LaPtBiO (P4/nmm)

LaPtBiO was modelled from LaPtAsO (P4/nmm) by replacing As by Bi.

How was it computed?
VASP relaxed the cell in r2SCAN, with PBE PAW potentials (O, La, Pt, Bi_d), a 520 eV cutoff, Gaussian smearing of 0.1 eV. That geometry also served for the hybrid HSE06 (VASP). A copy was also relaxed with PBEsol (VASP) and the machine-learned potential MACE-MPA-0.

Computing times, on virtual CPUs of a shared Intel Xeon server
Method | k-points | One run
r2SCAN (VASP) | 8×8×4 | not given
r2SCAN (GPAW) | 8×8×4 | 15 min on 8 CPUs
PBEsol (VASP) | 8×8×4 | not given
LAK (VASP) | 8×8×4 | not given
TM (VASP) | 8×8×4 | not given
HSE06 (VASP) | 8×8×4 | not given
MACE-MPA-0 | n/a | under 1 s on 1 CPU
One run is the wall time to compute the 8-atom cell from scratch, at fixed geometry with those k-points, plus any analysis of its bands, orbitals and charges, which differs between methods. HSE06 (VASP) takes its exact exchange from every second k-point along each axis.

A machine-learned potential finds that this structure, once disturbed, distorts and gains at least 78 meV per atom. HSE06 tends to make a metal's bands too wide and its moments too large, so a GGA is often nearer to measurement. The density of states is a broadened average over interpolated bands, and can be 20% or more from the value at the Fermi level itself.

Where are the atoms?
Tetragonal, P4/nmm (No. 129, origin choice 1), with a = 4.429 Å, c = 8.675 Å
O 2b (0, 0, 1/2)
Bi 2c (0, 1/2, 0.180)
La 2c (1/2, 0, 0.378)
Pt 2a (0, 0, 0)

What does the calculation predict?
Property | r2SCAN | HSE06 | PBEsol | MACE-MPA-0
Formation energy (eV/atom) | −1.829 | n/a | −1.683 | −1.744
Volume per atom (Å³) | 21.27 | n/a | 20.48 | 21.84
Bulk modulus (GPa) | n/a | n/a | n/a | 45
Density of states at E_F (states/eV per atom) | 0.44 | 0.32 | 0.49 | n/a

It has no band gap in r2SCAN, and the states at the Fermi level are mainly Pt d and Bi p. It has none in HSE06 either.

What is known of its stability?
At 0 K, MACE-MPA-0 finds a vibration that is very soft or unstable.